CsRbSc2O4 (P-6m2)

CsRbSc2O4 was built from CsRbLa2O4 (P-6m2) by replacing La by Sc.

r2SCAN: meta-GGA DFT (our DFT code), gave the structure
HSE06: hybrid DFT (VASP), at the r2SCAN geometry
PBEsol: plane-wave DFT (our DFT code), relaxed for itself
RPA@r2SCAN: random-phase approximation (VASP), at the r2SCAN geometry

Computing times, on virtual CPUs of a shared AMD EPYC server
Method | k-points | One run
r2SCAN (our DFT code) | 8×8×2 | 40 s on 1 CPU
PBEsol (our DFT code) | 8×8×2 | 18 s on 1 CPU
r2SCAN (our DFT code, second run) | 8×8×2 | 16 s on 1 CPU
HSE06 (VASP) | 5×5×1 | not given
HISS (our DFT code) | 5×5×1 | 29 s on 1 CPU
RPA@r2SCAN (VASP) | n/a | not given
HSE06+BSE (VASP) | 8×8×2 | not given
One run is the wall time to compute the 8-atom cell from scratch, at fixed geometry with those k-points, plus any analysis of its bands, orbitals and charges, which differs between methods. The time of a method with +BSE in its name includes its semilocal bands and screening, but not the run whose gap it borrows. The RPA's time for a cell covers about twenty starts of its program, on the primitive cell and several k-meshes, which count as one run.

The RPA's numerical error is about 5 meV per atom in a crystal with a clear gap and 15 in one without, or at times three times that, so it doesn't resolve smaller differences.

The crystal is hexagonal (P-6m2). Its primitive cell in POSCAR format:
CsRbSc2O4
1.0
-1.6477 2.8538 0
-1.6477 -2.8538 0
0 0 13.0883
O Rb Cs Sc
4 1 1 2
Direct
0 0 0.3381
0 0 0.6619
0.3333 0.6667 0.1762
0.3333 0.6667 0.8238
0.3333 0.6667 0.5
0 0 0
0.6667 0.3333 0.2569
0.6667 0.3333 0.7431

Rb has 6 O at 2.85 Å; Sc has 6 O at 2.18 Å.

Property | Method and value
Band gap (eV) | r2SCAN gives 3.20, HSE06 gives 4.07, PBEsol gives 2.68
Formation energy (eV/atom) | r2SCAN gives −2.874, PBEsol gives −2.709, RPA@r2SCAN gives −2.921
Volume per atom (Å³) | r2SCAN gives 15.39, PBEsol gives 15.00
Mean static permittivity | r2SCAN gives 19.6, PBEsol gives 21.1
Bulk modulus (GPa) | PBEsol gives 104
Harmonic-mean electron mass (m_e) | r2SCAN gives 0.494, PBEsol gives 0.484
Harmonic-mean hole mass (m_e) | r2SCAN gives 1.46, PBEsol gives 1.25
Long-wavelength refractive index | r2SCAN gives 2.00, PBEsol gives 2.10

In r2SCAN the gap is indirect; the valence edge is mainly O p; the conduction edge is mainly Cs d and Sc d. Excitons were added by the Bethe-Salpeter equation (HSE06+BSE, in VASP), on PBEsol bands moved rigidly to the gap of HSE06. The equation's k-mesh and limited bands can put its refractive index 5% off, or 10% near the absorption edge. HSE06's gap is often 1 to 3 eV too narrow in a wide-gap crystal, and about 1 eV in a thin film, which puts the excitons too low by as much, and an index up to 15% too high. In HSE06+BSE, the mean refractive index at 589 nm is 2.16.

At 0 K, r2SCAN finds no imaginary vibration at the zone centre.